Relaxed structures: YCo5

Biaxial strain was applied to YCo5 in the (0001) plane. Positive strain is tensile. The atoms and the rest of the lattice relaxed, so that the only stress is the imposed one.

YCo5 (P6/mmm), +0.75% biaxial strain in the (0001) plane, spin-polarized, relaxed in PBEsol (Quantum ESPRESSO):
{"group": "P6/mmm", "cell": {"a": 4.875, "c": 3.874}, "sites": [["Co", "2c", "1/3", "2/3", 0], ["Co", "3g", 0, 0.5, 0.5], ["Y", "1a", 0, 0, 0]]}

YCo5 (P6/mmm), +1.5% biaxial strain in the (0001) plane, spin-polarized, relaxed in PBEsol (Quantum ESPRESSO):
{"group": "P6/mmm", "cell": {"a": 4.911, "c": 3.849}, "sites": [["Co", "2c", "1/3", "2/3", 0], ["Co", "3g", 0, 0.5, 0.5], ["Y", "1a", 0, 0, 0]]}

YCo5 (P6/mmm), +2.25% biaxial strain in the (0001) plane, spin-polarized, relaxed in PBEsol (Quantum ESPRESSO):
{"group": "P6/mmm", "cell": {"a": 4.947, "c": 3.824}, "sites": [["Co", "2c", "1/3", "2/3", 0], ["Co", "3g", 0, 0.5, 0.5], ["Y", "1a", 0, 0, 0]]}

YCo5 (P6/mmm), +2.25% biaxial strain in the (0001) plane, other dimensions held, spin-polarized, relaxed in PBEsol (Quantum ESPRESSO):
{"group": "P6/mmm", "cell": {"a": 4.947, "c": 3.897}, "sites": [["Co", "2c", "1/3", "2/3", 0], ["Co", "3g", 0, 0.5, 0.5], ["Y", "1a", 0, 0, 0]]}
